Cd4GeSiO8 (P3m1)

This crystal was built from Zn4GeSiO8 (P3m1; itself made from Mg2SiO4 by substitution) by replacing Zn by Cd.

PBEsol: plane-wave DFT (VASP), gave the structure
SevenNet-l3i5: machine-learned potential, relaxed for itself

Computing times, on virtual CPUs of a shared server
Method | k-points | One run
PBEsol (VASP) | 6×6×7 | 2.6 min on 4 CPUs
SevenNet-l3i5 | n/a | under 1 s on 1 CPU
One run is the wall time to compute the 14-atom cell from scratch, at fixed geometry with those k-points, plus any analysis of its bands, orbitals and charges, which differs between methods.

Property | PBEsol | SevenNet-l3i5
Band gap (eV) | 1.02 | n/a
Formation energy (eV/atom) | −1.597 | −1.539
Volume per atom (Å³) | 13.55 | 14.19
Bulk modulus (GPa) | n/a | 94
Harmonic-mean electron mass (m_e) | 0.249 | n/a
Harmonic-mean hole mass (m_e) | 1.38 | n/a

In PBEsol the gap is direct; the valence edge is mainly O p; the conduction edge is mainly Cd s and O s.

At 0 K, SevenNet-l3i5 finds no imaginary vibration in a supercell of 28 atoms.

The crystal is trigonal (P3m1). Its primitive cell in extended XYZ format, in Å:
14
Lattice="6.4481 0 0 -3.2241 5.5842 0 0 0 5.2665" pbc="T T T"
O 0 3.723 1.411
O 4.554 1.094 1.048
O 3.224 1.861 4.005
O 3.224 3.397 1.048
O 1.894 1.094 1.048
O -1.402 4.533 4.148
O 0 2.103 4.148
O 1.402 4.533 4.148
Si 3.224 1.861 0.377
Cd 3.224 0.03 2.647
Cd 4.81 2.777 2.647
Cd 0 0 5.244
Cd 1.638 2.777 2.647
Ge 0 3.723 4.934

Cd has 6 O at 2.26 to 2.43 Å; Si has 4 O at 1.64 to 1.68 Å; Ge has 4 O at 1.74 to 1.80 Å.